Cubic ThRhP from first principles

ThRhP was derived from ThRhSb (F-43m) by replacing Sb by P.

Method
VASP relaxed the cell in r2SCAN, with PBE PAW potentials (P, Rh_pv, Th), a 450 eV cutoff, Gaussian smearing of 0.02 eV. A copy was also relaxed with the hybrid HSE06 (VASP), PBEsol (VASP) and r2SCAN+SOC (VASP).

Computing times, on virtual CPUs of a shared AMD EPYC server
Method | k-points | One run
r2SCAN (VASP) | 8×8×8 | 1.8 min on 1 CPU
PBEsol (VASP) | 8×8×8 | 21 s on 1 CPU
TASK (VASP) | 8×8×8 | 68 s on 1 CPU
r2SCAN+SOC (VASP) | 8×8×8 | 2.7 min on 6 CPUs
revM06 (VASP) | 4×4×4 | 4.4 min on 16 CPUs
HSE06 (VASP) | 4×4×4 | 3.1 min on 12 CPUs
One run is the wall time to compute the 3-atom cell from scratch, at fixed geometry with those k-points, plus any analysis of its bands, orbitals and charges, which differs between methods. Semilocal runs correct the energies, forces and stresses of revM06 (VASP) and HSE06 (VASP) for a coarse k-mesh, and a single run's time leaves them out.

A machine-learned potential finds that this structure, once disturbed, distorts and gains at least 196 meV per atom. The formation energy's elemental references include orthorhombic P. The HSE06 k-mesh is coarse, which can put its gap about 0.05 eV off.

Properties
Property | r2SCAN | HSE06 | PBEsol | r2SCAN+SOC
Band gap (eV) | 0.94 | 1.30 | 0.72 | 0.74
Formation energy (eV/atom) | −1.140 | −1.283 | −1.003 | n/a
Volume per atom (Å³) | 21.86 | 21.54 | 21.29 | 21.84
Harmonic-mean electron mass (m_e) | 0.327 | 0.277 | 0.290 | 0.330
Harmonic-mean hole mass (m_e) | n/a | 0.25 | n/a | 0.54
Highest TO phonon at Γ (cm⁻¹) | n/a | n/a | 211 | n/a

In r2SCAN the gap is indirect; the valence edge is mainly Th d and Rh d; the conduction edge is mainly Rh d and Th f. revM06 typically makes a semiconductor's gap 1.3 eV too wide. The hybrid revM06 in the program VASP disagrees on the band gap, giving 2.44 eV.

Stability
At 0 K, r2SCAN finds it unstable against strain.

Structure
The crystal is cubic (F-43m). Its primitive cell in POSCAR format:
ThRhP
1.0
0 3.2009 3.2009
3.2009 0 3.2009
3.2009 3.2009 0
Rh P Th
1 1 1
Direct
0.75 0.75 0.75
0.5 0.5 0.5
0 0 0